Be5MgS4Te2 (P3m1)

This crystal was built from Cd5ZnS4Te2 (P3m1; itself made from CdS by substitution) by replacing Zn by Mg, then replacing Cd by Be.

How was it computed?
We optimised the atoms and lattice with plane-wave PBEsol, keeping the symmetry. For comparison we relaxed it with the hybrid HSE06 and the machine-learned potential MACE-MPA-0.

Computing times, on virtual CPUs of a shared AMD EPYC server
Method | k-points | One run
PBEsol | 8×8×2 | 36 s on 1 CPU
r2SCAN | 8×8×2 | 29 s on 1 CPU
HSE06 | 8×8×2 | 69 s on 4 CPUs
MACE-MPA-0 | n/a | under 1 s on 1 CPU
One run is the wall time to compute the 12-atom cell from scratch, at fixed geometry with those k-points, plus any analysis of its bands, orbitals and charges, which differs between methods.

Spin-orbit coupling is left out of the properties listed below, though the crystal holds Te. The formation energy's elemental references include the S8 molecule.

Where are the atoms?
The crystal is trigonal (P3m1). Its primitive cell in POSCAR format:
Be5MgS4Te2
1.0
3.6961 0 0
-1.848 3.2009 0
0 0 18.3366
S Mg Be Te
4 1 5 2
Direct
0 0 0.2873
0.6667 0.3333 0.1381
0 0 0.6243
0.6667 0.3333 0.4352
0 0 0.4902
0 0 0.1727
0.6667 0.3333 0.0246
0.6667 0.3333 0.3213
0 0 0.8412
0.6667 0.3333 0.6573
0 0 0.9718
0.6667 0.3333 0.79

Mg has 4 S at 2.36 to 2.46 Å.

What does the calculation predict?
Property | PBEsol | HSE06 | MACE-MPA-0
Band gap (eV) | 1.41 | 2.28 | n/a
Formation energy (eV/atom) | −0.793 | −0.902 | −0.772
Volume per atom (Å³) | 18.08 | 18.29 | 18.81
Bulk modulus (GPa) | 72 | n/a | 67
Harmonic-mean electron mass (m_e) | n/a | 0.594 | n/a
Harmonic-mean hole mass (m_e) | n/a | 0.35 | n/a

In PBEsol the gap is indirect; the valence edge is mainly Te p; the conduction edge is mainly Be p and Be s.

What is known of its stability?
At 0 K, PBEsol finds no imaginary vibration at the zone centre.